Tl2Mn2O3 (P43212)

The starting structure is that of Na2Mn2O3 (P212121), with Na replaced by Tl.

VASP relaxed the atoms and the lattice in PBE+U, with PBE PAW potentials (O, Mn_pv, Tl_d), a 520 eV cutoff, Gaussian smearing of 0.05 eV, U = 3.9 eV on Mn d and 4×4×2 k-points along the computed cell's own vectors. r2SCAN was run once at that geometry, with no U, from the same starting spins. The spins are collinear and spin–orbit coupling is left out, so no moment has an orbital part. An atom's moment is the part within a sphere round it, so the atoms' moments needn't add up to the cell's. In a test, such moments on V to Ni lay typically 0.2 to 0.4 μB from measured ordered moments. In a test, a search of spin orders like the one below ended with antiparallel spins for three in four known antiferromagnets, and with parallel ones for seven in eight ferromagnets.

Computing times, on virtual CPUs of a shared Intel Xeon server
Method | k-points | Work | Runs | Total CPU time
PBE+U (VASP) | 4×4×2 | 1 cell of 28 atoms, relaxed | 7 | 6.2 h
r2SCAN (VASP) | 4×4×2 | 1 cell of 28 atoms, fixed geometry | 1 | 3 h
A total includes any relaxation, mostly from another method's geometry, and further runs for band edges, spin states, other properties or references, whose cells and meshes can differ.

The atoms moved far, or the cell changed much in shape, as it relaxed. So its bonds may not be those of the starting structure. The PBE+U formation energy is against the pure elements, each relaxed by the same method but with no U on Mn. It includes the fitted corrections of Wang et al. (2021) that the Materials Project uses: −0.687 eV for each O and −1.668 eV for each Mn. In a test on known compounds, such values lay typically 0.05 eV per atom from measured enthalpies, and over 0.18 in one case of ten. It doesn't show whether the crystal is stable against other compounds.

The crystal is tetragonal (P43212). Its 28-atom cell in POSCAR format:
Tl2Mn2O3
1.0
6.6173 0 0
0 6.6173 0
0 0 11.1812
O Mn Tl
12 8 8
Direct
0.8093 0.5593 0.875
0.3093 0.9407 0.125
0.6907 0.4407 0.375
0.1907 0.0593 0.625
0.4746 0.4804 0.6807
0.0254 0.5196 0.1807
0.9746 0.0196 0.3193
0.7696 0.7754 0.5693
0.2304 0.2754 0.9307
0.2696 0.7246 0.4307
0.5254 0.9804 0.8193
0.7304 0.2246 0.0693
0.5237 0.5763 0.5057
0.4763 0.0763 0.9943
0.9763 0.4237 0.0057
0.0237 0.9237 0.4943
0.1737 0.7737 0.2557
0.6737 0.7263 0.7443
0.3263 0.2263 0.7557
0.8263 0.2737 0.2443
0.3084 0.2591 0.25
0.1916 0.7409 0.75
0.0091 0.4416 0.5
0.4909 0.5584 0
0.8084 0.2409 0.75
0.6916 0.7591 0.25
0.9909 0.9416 0
0.5091 0.0584 0.5

Spin moments in μB, in the same order of atoms:
PBE+U: 0.00 0.00 0.00 0.00 −0.04 −0.04 −0.04 0.04 0.04 0.04 −0.04 0.04 4.51 4.51 4.51 4.51 −4.51 −4.51 −4.51 −4.51 0.00 0.00 0.00 0.00 0.00 0.00 0.00 0.00
r2SCAN: 0.00 0.00 0.00 0.00 −0.07 −0.07 −0.07 0.07 0.07 0.07 −0.07 0.07 4.37 4.37 4.37 4.37 −4.37 −4.37 −4.37 −4.37 0.00 0.00 0.00 0.00 0.00 0.00 0.00 0.00

Property | Method and value
Net spin moment of the 28-atom cell | PBE+U gives 0.00 μB, r2SCAN gives 0.00 μB
Formation energy | PBE+U gives −1.352 eV/atom
Volume | PBE+U gives 17.49 Å³ per atom

In PBE+U the state given has antiparallel spins that cancel, and a gap at the computed k-points. Its spins started with sizes of 5 μB on Mn. The crystal was first relaxed from a start with parallel spins, and two other patterns of signs were then tried at that geometry. The lower lay 40 meV per atom of Mn below the first state, so it was relaxed in its turn and is the one given. The first had parallel spins, with a net moment of 40.00 μB for this cell. An order that wasn't tried may lie lower. The relaxation kept the symmetry of the atoms and their starting spins. Any distortions of under 0.02 Å were then averaged out. The crystal started in the space group P212121 and ended in P43212. That change may belong to this one state at 0 K, and need not be seen in a sample.